Relaxed structures: In5AsSb4

In In5AsSb4, every In atom was replaced by Al or Ga. Each began in the structure of In5AsSb4, and the atoms and the lattice relaxed within its symmetry.

In5AsSb4 (Cm), relaxed in SOGGA (VASP):
{"group": "Cm", "cell": {"a": 15.027, "b": 4.541, "c": 11.097, "beta": 119.64}, "sites": [["As", "2a", 0.2019, 0, 0.0519], ["In", "2a", 0.0108, 0, 0.0013], ["In", "2a", 0.0972, 0.5, 0.4023], ["In", "2a", 0.2026, 0, 0.8146], ["In", "2a", 0.292, 0.5, 0.185], ["In", "2a", 0.3973, 0, 0.5967], ["Sb", "2a", 0.1019, 0.5, 0.6581], ["Sb", "2a", 0.2963, 0.5, 0.4415], ["Sb", "2a", 0.4026, 0, 0.8529], ["Sb", "2a", 0.4973, 0.5, 0.2456]]}

In5AsSb4 (Cm), relaxed in r2SCAN+SOC (our DFT code):
{"group": "Cm", "cell": {"a": 15.158, "b": 4.578, "c": 11.196, "beta": 119.59}, "sites": [["As", "2a", 0.2016, 0, 0.0514], ["In", "2a", 0.0107, 0, 0.0015], ["In", "2a", 0.0974, 0.5, 0.4022], ["In", "2a", 0.2025, 0, 0.8144], ["In", "2a", 0.2919, 0.5, 0.1851], ["In", "2a", 0.3975, 0, 0.5969], ["Sb", "2a", 0.102, 0.5, 0.6579], ["Sb", "2a", 0.2964, 0.5, 0.4418], ["Sb", "2a", 0.4028, 0, 0.8529], ["Sb", "2a", 0.4973, 0.5, 0.2458]]}

In5AsSb4 (Cm), relaxed in HSE06 (our DFT code):
{"group": "Cm", "cell": {"a": 15.134, "b": 4.57, "c": 11.179, "beta": 119.54}, "sites": [["As", "2a", 0.2016, 0, 0.0514], ["In", "2a", 0.0103, 0, 0.0012], ["In", "2a", 0.0974, 0.5, 0.402], ["In", "2a", 0.2023, 0, 0.8139], ["In", "2a", 0.2922, 0.5, 0.1857], ["In", "2a", 0.3975, 0, 0.5969], ["Sb", "2a", 0.1019, 0.5, 0.6577], ["Sb", "2a", 0.2966, 0.5, 0.4422], ["Sb", "2a", 0.4027, 0, 0.8529], ["Sb", "2a", 0.4975, 0.5, 0.246]]}

In5AsSb4 (Cm), relaxed in HISS+SOC (our DFT code):
{"group": "Cm", "cell": {"a": 15.036, "b": 4.534, "c": 11.109, "beta": 119.51}, "sites": [["As", "2a", 0.2014, 0, 0.0512], ["In", "2a", 0.0104, 0, 0.0016], ["In", "2a", 0.0975, 0.5, 0.4021], ["In", "2a", 0.2025, 0, 0.8141], ["In", "2a", 0.2921, 0.5, 0.1856], ["In", "2a", 0.3976, 0, 0.597], ["Sb", "2a", 0.1019, 0.5, 0.6576], ["Sb", "2a", 0.2965, 0.5, 0.442], ["Sb", "2a", 0.4027, 0, 0.8528], ["Sb", "2a", 0.4973, 0.5, 0.246]]}

In5AsSb4 (Cm), relaxed in LDA (CP2K):
{"group": "Cm", "cell": {"a": 14.956, "b": 4.52, "c": 11.044, "beta": 119.64}, "sites": [["As", "2a", 0.2017, 0, 0.0516], ["In", "2a", 0.0103, 0, 0.0013], ["In", "2a", 0.0974, 0.5, 0.4021], ["In", "2a", 0.2024, 0, 0.8139], ["In", "2a", 0.2922, 0.5, 0.1856], ["In", "2a", 0.3975, 0, 0.597], ["Sb", "2a", 0.1019, 0.5, 0.6577], ["Sb", "2a", 0.2966, 0.5, 0.4421], ["Sb", "2a", 0.4026, 0, 0.8529], ["Sb", "2a", 0.4975, 0.5, 0.246]]}

Al5AsSb4 (Cm), relaxed in SOGGA (VASP):
{"group": "Cm", "cell": {"a": 14.185, "b": 4.287, "c": 10.48, "beta": 119.59}, "sites": [["Al", "2a", 0.0122, 0, 0.0019], ["Al", "2a", 0.0972, 0.5, 0.4023], ["Al", "2a", 0.2029, 0, 0.8172], ["Al", "2a", 0.2902, 0.5, 0.1823], ["Al", "2a", 0.3973, 0, 0.5963], ["As", "2a", 0.2019, 0, 0.0521], ["Sb", "2a", 0.1027, 0.5, 0.6595], ["Sb", "2a", 0.2961, 0.5, 0.44], ["Sb", "2a", 0.403, 0, 0.8534], ["Sb", "2a", 0.4964, 0.5, 0.2451]]}

Al5AsSb4 (Cm), relaxed in HSE06 (our DFT code):
{"group": "Cm", "cell": {"a": 14.231, "b": 4.294, "c": 10.515, "beta": 119.52}, "sites": [["Al", "2a", 0.0116, 0, 0.002], ["Al", "2a", 0.0974, 0.5, 0.4021], ["Al", "2a", 0.2027, 0, 0.8162], ["Al", "2a", 0.2907, 0.5, 0.1834], ["Al", "2a", 0.3976, 0, 0.5967], ["As", "2a", 0.2014, 0, 0.0513], ["Sb", "2a", 0.1024, 0.5, 0.6587], ["Sb", "2a", 0.2964, 0.5, 0.4409], ["Sb", "2a", 0.403, 0, 0.8532], ["Sb", "2a", 0.4967, 0.5, 0.2455]]}

Al5AsSb4 (Cm), relaxed in HISS+SOC (our DFT code):
{"group": "Cm", "cell": {"a": 14.178, "b": 4.276, "c": 10.477, "beta": 119.5}, "sites": [["Al", "2a", 0.0117, 0, 0.002], ["Al", "2a", 0.0975, 0.5, 0.4021], ["Al", "2a", 0.2028, 0, 0.8162], ["Al", "2a", 0.2907, 0.5, 0.1834], ["Al", "2a", 0.3976, 0, 0.5967], ["As", "2a", 0.2013, 0, 0.0512], ["Sb", "2a", 0.1024, 0.5, 0.6587], ["Sb", "2a", 0.2963, 0.5, 0.4409], ["Sb", "2a", 0.403, 0, 0.8532], ["Sb", "2a", 0.4967, 0.5, 0.2456]]}

Al5AsSb4 (Cm), relaxed in LDA (CP2K):
{"group": "Cm", "cell": {"a": 14.077, "b": 4.253, "c": 10.399, "beta": 119.58}, "sites": [["Al", "2a", 0.1025, 0.5, 0.4033], ["Al", "2a", 0.2091, 0, 0.8164], ["Al", "2a", 0.2974, 0.5, 0.184], ["Al", "2a", 0.4026, 0, 0.598], ["Al", "2a", 0.4886, 0.5, 0.9982], ["As", "2a", 0.2985, 0.5, 0.9485], ["Sb", "2a", 0.0032, 0, 0.7544], ["Sb", "2a", 0.0971, 0.5, 0.1468], ["Sb", "2a", 0.2035, 0, 0.559], ["Sb", "2a", 0.3975, 0, 0.3413]]}

Ga5AsSb4 (Cm), relaxed in SOGGA (VASP):
{"group": "Cm", "cell": {"a": 14.054, "b": 4.252, "c": 10.381, "beta": 119.62}, "sites": [["As", "2a", 0.2014, 0, 0.0512], ["Ga", "2a", 0.0113, 0, 0.0014], ["Ga", "2a", 0.0973, 0.5, 0.4024], ["Ga", "2a", 0.2025, 0, 0.8155], ["Ga", "2a", 0.2913, 0.5, 0.1839], ["Ga", "2a", 0.3972, 0, 0.5965], ["Sb", "2a", 0.1021, 0.5, 0.6586], ["Sb", "2a", 0.2964, 0.5, 0.4415], ["Sb", "2a", 0.4029, 0, 0.8532], ["Sb", "2a", 0.4975, 0.5, 0.2458]]}

Ga5AsSb4 (Cm), relaxed in r2SCAN+SOC (our DFT code):
{"group": "Cm", "cell": {"a": 14.156, "b": 4.279, "c": 10.457, "beta": 119.58}, "sites": [["As", "2a", 0.201, 0, 0.0506], ["Ga", "2a", 0.0111, 0, 0.0015], ["Ga", "2a", 0.0975, 0.5, 0.4023], ["Ga", "2a", 0.2024, 0, 0.8151], ["Ga", "2a", 0.2914, 0.5, 0.1844], ["Ga", "2a", 0.3975, 0, 0.5968], ["Sb", "2a", 0.102, 0.5, 0.6583], ["Sb", "2a", 0.2965, 0.5, 0.4419], ["Sb", "2a", 0.403, 0, 0.8531], ["Sb", "2a", 0.4975, 0.5, 0.2461]]}

Ga5AsSb4 (Cm), relaxed in HSE06 (our DFT code):
{"group": "Cm", "cell": {"a": 14.179, "b": 4.279, "c": 10.476, "beta": 119.51}, "sites": [["As", "2a", 0.201, 0, 0.0505], ["Ga", "2a", 0.0109, 0, 0.0015], ["Ga", "2a", 0.0976, 0.5, 0.4023], ["Ga", "2a", 0.2024, 0, 0.8148], ["Ga", "2a", 0.2917, 0.5, 0.1848], ["Ga", "2a", 0.3976, 0, 0.5969], ["Sb", "2a", 0.1019, 0.5, 0.658], ["Sb", "2a", 0.2966, 0.5, 0.442], ["Sb", "2a", 0.4029, 0, 0.853], ["Sb", "2a", 0.4976, 0.5, 0.2461]]}

Ga5AsSb4 (Cm), relaxed in HISS+SOC (our DFT code):
{"group": "Cm", "cell": {"a": 14.078, "b": 4.246, "c": 10.402, "beta": 119.49}, "sites": [["As", "2a", 0.2009, 0, 0.0504], ["Ga", "2a", 0.0109, 0, 0.0016], ["Ga", "2a", 0.0976, 0.5, 0.4023], ["Ga", "2a", 0.2024, 0, 0.8149], ["Ga", "2a", 0.2916, 0.5, 0.1848], ["Ga", "2a", 0.3976, 0, 0.5969], ["Sb", "2a", 0.1019, 0.5, 0.658], ["Sb", "2a", 0.2965, 0.5, 0.442], ["Sb", "2a", 0.4029, 0, 0.853], ["Sb", "2a", 0.4975, 0.5, 0.2462]]}

Ga5AsSb4 (Cm), relaxed in LDA (CP2K):
{"group": "Cm", "cell": {"a": 13.995, "b": 4.233, "c": 10.336, "beta": 119.62}, "sites": [["As", "2a", 0.2011, 0, 0.0508], ["Ga", "2a", 0.0107, 0, 0.0014], ["Ga", "2a", 0.0975, 0.5, 0.4022], ["Ga", "2a", 0.2024, 0, 0.8146], ["Ga", "2a", 0.2917, 0.5, 0.1847], ["Ga", "2a", 0.3974, 0, 0.5967], ["Sb", "2a", 0.102, 0.5, 0.6581], ["Sb", "2a", 0.2966, 0.5, 0.442], ["Sb", "2a", 0.4029, 0, 0.8531], ["Sb", "2a", 0.4976, 0.5, 0.2462]]}

Ga5AsSb4 (Cm), held on the lattice of In5AsSb4, relaxed in r2SCAN (our DFT code):
{"group": "Cm", "cell": {"a": 15.162, "b": 4.579, "c": 11.199, "beta": 119.6}, "sites": [["As", "2a", 0.1994, 0, 0.0482], ["Ga", "2a", 0.0102, 0, 0.0005], ["Ga", "2a", 0.0983, 0.5, 0.4012], ["Ga", "2a", 0.2007, 0, 0.8137], ["Ga", "2a", 0.2924, 0.5, 0.1864], ["Ga", "2a", 0.3985, 0, 0.5985], ["Sb", "2a", 0.1013, 0.5, 0.6568], ["Sb", "2a", 0.2973, 0.5, 0.4446], ["Sb", "2a", 0.4031, 0, 0.8534], ["Sb", "2a", 0.4989, 0.5, 0.2466]]}

Ga5AsSb4 (Cm), held on the lattice of In5AsSb4, relaxed in PBEsol (our DFT code):
{"group": "Cm", "cell": {"a": 15.08, "b": 4.557, "c": 11.136, "beta": 119.63}, "sites": [["As", "2a", 0.3004, 0.5, 0.9515], ["Ga", "2a", 0.1016, 0.5, 0.4016], ["Ga", "2a", 0.2077, 0, 0.8138], ["Ga", "2a", 0.2991, 0.5, 0.1863], ["Ga", "2a", 0.4018, 0, 0.5988], ["Ga", "2a", 0.4898, 0.5, 0.9994], ["Sb", "2a", 0.0012, 0, 0.7534], ["Sb", "2a", 0.097, 0.5, 0.1465], ["Sb", "2a", 0.2027, 0, 0.5555], ["Sb", "2a", 0.3986, 0, 0.3431]]}

Ga5AsSb4 (Cm), held on the lattice of In5AsSb4, relaxed in SOGGA (VASP):
{"group": "Cm", "cell": {"a": 15.027, "b": 4.541, "c": 11.097, "beta": 119.64}, "sites": [["As", "2a", 0.1997, 0, 0.0487], ["Ga", "2a", 0.0103, 0, 0.0006], ["Ga", "2a", 0.0981, 0.5, 0.4013], ["Ga", "2a", 0.201, 0, 0.8139], ["Ga", "2a", 0.2922, 0.5, 0.186], ["Ga", "2a", 0.3983, 0, 0.5983], ["Sb", "2a", 0.1014, 0.5, 0.657], ["Sb", "2a", 0.2973, 0.5, 0.4443], ["Sb", "2a", 0.403, 0, 0.8535], ["Sb", "2a", 0.4987, 0.5, 0.2465]]}

Ga5AsSb4 (Cm), held on the lattice of In5AsSb4, relaxed in HSE06 (our DFT code):
{"group": "Cm", "cell": {"a": 15.134, "b": 4.57, "c": 11.179, "beta": 119.54}, "sites": [["As", "2a", 0.1996, 0, 0.0484], ["Ga", "2a", 0.01, 0, 0.0005], ["Ga", "2a", 0.0983, 0.5, 0.4012], ["Ga", "2a", 0.2008, 0, 0.8134], ["Ga", "2a", 0.2926, 0.5, 0.1868], ["Ga", "2a", 0.3985, 0, 0.5985], ["Sb", "2a", 0.1012, 0.5, 0.6566], ["Sb", "2a", 0.2973, 0.5, 0.4446], ["Sb", "2a", 0.4029, 0, 0.8533], ["Sb", "2a", 0.4988, 0.5, 0.2467]]}

Ga5AsSb4 (Cm), held on the lattice of In5AsSb4, relaxed in HISS+SOC (our DFT code):
{"group": "Cm", "cell": {"a": 15.036, "b": 4.534, "c": 11.109, "beta": 119.51}, "sites": [["As", "2a", 0.1996, 0, 0.0484], ["Ga", "2a", 0.01, 0, 0.0006], ["Ga", "2a", 0.0983, 0.5, 0.4012], ["Ga", "2a", 0.2008, 0, 0.8135], ["Ga", "2a", 0.2926, 0.5, 0.1867], ["Ga", "2a", 0.3985, 0, 0.5984], ["Sb", "2a", 0.1013, 0.5, 0.6567], ["Sb", "2a", 0.2973, 0.5, 0.4445], ["Sb", "2a", 0.403, 0, 0.8533], ["Sb", "2a", 0.4988, 0.5, 0.2467]]}

Ga5AsSb4 (Cm), held on the lattice of In5AsSb4, relaxed in LDA (CP2K):
{"group": "Cm", "cell": {"a": 14.957, "b": 4.521, "c": 11.045, "beta": 119.64}, "sites": [["As", "2a", 0.1996, 0, 0.0485], ["Ga", "2a", 0.0099, 0, 0.0007], ["Ga", "2a", 0.0983, 0.5, 0.4013], ["Ga", "2a", 0.2009, 0, 0.8132], ["Ga", "2a", 0.2924, 0.5, 0.1864], ["Ga", "2a", 0.3983, 0, 0.5983], ["Sb", "2a", 0.1013, 0.5, 0.6567], ["Sb", "2a", 0.2974, 0.5, 0.4446], ["Sb", "2a", 0.403, 0, 0.8534], ["Sb", "2a", 0.4988, 0.5, 0.2468]]}
